Relaxed structures: RbMoPO5Cl

Films of RbMoPO5Cl with (100) faces were cut to different thicknesses. Each has the bulk's composition, and bare surfaces. The in-plane lattice was held at the bulk's, and all atoms relaxed.

RbMoPO5Cl (P4/nmm), spin-polarized, relaxed in r2SCAN (VASP):
{"group": "P4/nmm", "origin": 2, "cell": {"a": 6.481, "c": 7.514}, "sites": [["Cl", "2c", 0.25, 0.25, 0.9361], ["Mo", "2c", 0.25, 0.25, 0.59], ["O", "2c", 0.25, 0.25, 0.3683], ["O", "8i", 0.0618, 0.75, 0.3763], ["P", "2b", 0.25, 0.75, 0.5], ["Rb", "2a", 0.25, 0.75, 0]]}

RbMoPO5Cl (P4/nmm), spin-polarized, relaxed in PBEsol (Quantum ESPRESSO):
{"group": "P4/nmm", "origin": 2, "cell": {"a": 6.467, "c": 7.477}, "sites": [["Cl", "2c", 0.25, 0.25, 0.9369], ["Mo", "2c", 0.25, 0.25, 0.5922], ["O", "2c", 0.25, 0.25, 0.3688], ["O", "8i", 0.0607, 0.75, 0.3738], ["P", "2b", 0.25, 0.75, 0.5], ["Rb", "2a", 0.25, 0.75, 0]]}

The (100) surface of RbMoPO5Cl (P4/nmm), 6.5 Å film, spin-polarized, relaxed in r2SCAN (VASP):
18
Lattice="6.4814 0 0 0 7.5146 0 0 0 18.6842" pbc="T T F"
O 0 4.508 6.101
Rb 3.241 0.219 7.451
Mo 0 4.808 7.741
Cl 0 7.203 7.906
O 2.025 4.936 7.964
O 4.457 4.936 7.964
O 0 2.947 8.525
O 3.241 2.747 8.594
P 3.241 4.266 8.624
P 0 3.249 10.06
O 0 4.768 10.09
O 3.241 4.567 10.159
O 1.216 2.579 10.72
O 5.266 2.579 10.72
Cl 3.241 0.312 10.778
Mo 3.241 2.706 10.943
Rb 0 7.296 11.233
O 3.241 3.007 12.583

The (100) surface of RbMoPO5Cl (P4/nmm), 6.5 Å film, spin-polarized, relaxed in PBEsol (Quantum ESPRESSO):
18
Lattice="6.4667 0 0 0 7.4768 0 0 0 18.6842" pbc="T T F"
O 0 4.454 6.091
Rb 3.233 0.188 7.507
Mo 0 4.771 7.731
O 2.013 4.9 7.946
O 4.453 4.9 7.946
Cl 0 7.147 7.871
O 0 2.92 8.521
O 3.233 2.696 8.618
P 3.233 4.226 8.624
P 0 3.25 10.061
O 0 4.781 10.066
O 3.233 4.556 10.163
O 1.22 2.577 10.738
O 5.247 2.577 10.738
Cl 3.233 0.33 10.813
Mo 3.233 2.706 10.953
Rb 0 7.289 11.177
O 3.233 3.023 12.593

The (100) surface of RbMoPO5Cl (P4/nmm), 9.7 Å film, spin-polarized, relaxed in r2SCAN (VASP):
27
Lattice="6.4814 0 0 0 7.5146 0 0 0 21.9195" pbc="T T F"
O 3.241 2.953 6.494
Cl 0 6.529 6.551
O 0 3.066 6.941
Rb 3.241 0.22 7.226
P 3.241 3.772 7.725
Mo 0 4.513 7.748
O 2.01 4.736 7.862
O 4.471 4.736 7.862
O 3.241 2.819 8.968
O 0 4.606 9.743
Cl 3.241 0.412 10.96
O 1.212 2.741 10.96
O 5.27 2.741 10.96
Mo 3.241 3.055 10.96
P 0 3.657 10.96
O 3.241 4.719 10.96
Rb 0 7.463 10.96
O 0 4.606 12.177
O 3.241 2.819 12.952
O 2.01 4.736 14.058
O 4.471 4.736 14.058
P 3.241 3.772 14.195
Mo 0 4.513 14.171
Rb 3.241 0.22 14.694
O 0 3.066 14.979
O 3.241 2.953 15.425
Cl 0 6.529 15.368

The (100) surface of RbMoPO5Cl (P4/nmm), 9.7 Å film, spin-polarized, relaxed in PBEsol (Quantum ESPRESSO):
27
Lattice="6.4667 0 0 0 7.4768 0 0 0 21.9195" pbc="T T F"
O 3.233 2.916 6.487
Cl 0 6.499 6.551
O 0 3.072 6.912
Rb 3.233 0.224 7.223
P 3.233 3.746 7.723
Mo 0 4.505 7.748
O 1.998 4.725 7.855
O 4.469 4.725 7.855
O 3.233 2.788 8.976
O 0 4.593 9.736
Cl 3.233 0.408 10.96
O 1.216 2.702 10.96
O 5.251 2.702 10.96
Mo 3.233 3.021 10.96
P 0 3.633 10.96
O 3.233 4.689 10.96
Rb 0 7.435 10.96
O 0 4.593 12.183
O 3.233 2.788 12.943
O 1.998 4.725 14.064
O 4.469 4.725 14.064
P 3.233 3.746 14.196
Mo 0 4.505 14.171
Rb 3.233 0.224 14.696
O 0 3.072 15.008
O 3.233 2.916 15.433
Cl 0 6.499 15.368

The (100) surface of RbMoPO5Cl (P4/nmm), 12.9 Å film, spin-polarized, relaxed in r2SCAN (VASP):
36
Lattice="6.4814 0 0 0 7.5146 0 0 0 25.1548" pbc="T T F"
O 3.241 3.516 6.569
Cl 0 7.152 6.611
O 0 3.718 6.852
Rb 3.241 0.759 7.18
P 3.241 4.393 7.756
Mo 0 5.104 7.758
O 2.011 5.347 7.874
O 4.47 5.347 7.874
O 3.241 3.487 9.043
O 0 5.001 9.737
Cl 3.241 0.726 10.602
O 1.216 3.092 10.884
O 5.265 3.092 10.884
P 0 4.022 10.939
Mo 3.241 3.329 10.969
Rb 0 0.371 11.358
O 3.241 4.91 11.524
O 0 4.902 12.187
O 3.241 2.613 12.968
O 0 2.605 13.631
Rb 3.241 7.144 13.797
P 3.241 3.492 14.216
Mo 0 4.186 14.186
O 2.025 4.422 14.271
O 4.457 4.422 14.271
Cl 0 6.789 14.553
O 3.241 2.513 15.418
O 0 4.028 16.112
O 1.229 2.168 17.281
O 5.252 2.168 17.281
Mo 3.241 2.411 17.397
P 0 3.122 17.399
Rb 0 6.756 17.975
O 3.241 3.797 18.303
Cl 3.241 0.362 18.544
O 0 3.999 18.586

The (100) surface of RbMoPO5Cl (P4/nmm), 12.9 Å film, spin-polarized, relaxed in PBEsol (Quantum ESPRESSO):
36
Lattice="6.4667 0 0 0 7.4768 0 0 0 25.1548" pbc="T T F"
O 3.233 3.424 6.581
Cl 0 7.105 6.608
O 0 3.7 6.812
Rb 3.233 0.708 7.215
Mo 0 5.072 7.743
P 3.233 4.339 7.753
O 2 5.311 7.847
O 4.467 5.311 7.847
O 3.233 3.462 9.072
O 0 4.965 9.712
Cl 3.233 0.716 10.638
O 1.221 3.05 10.894
O 5.246 3.05 10.894
P 0 3.994 10.936
Mo 3.233 3.288 10.988
Rb 0 0.385 11.373
O 3.233 4.868 11.56
O 0 4.903 12.177
O 3.233 2.573 12.978
O 0 2.609 13.595
Rb 3.233 7.091 13.782
P 3.233 3.483 14.218
Mo 0 4.189 14.167
O 2.012 4.427 14.261
O 4.454 4.427 14.261
Cl 0 6.761 14.517
O 3.233 2.512 15.443
O 0 4.014 16.083
O 1.233 2.166 17.308
O 5.233 2.166 17.308
Mo 3.233 2.405 17.412
P 0 3.138 17.401
Rb 0 6.769 17.94
O 3.233 3.777 18.343
Cl 3.233 0.372 18.547
O 0 4.053 18.574
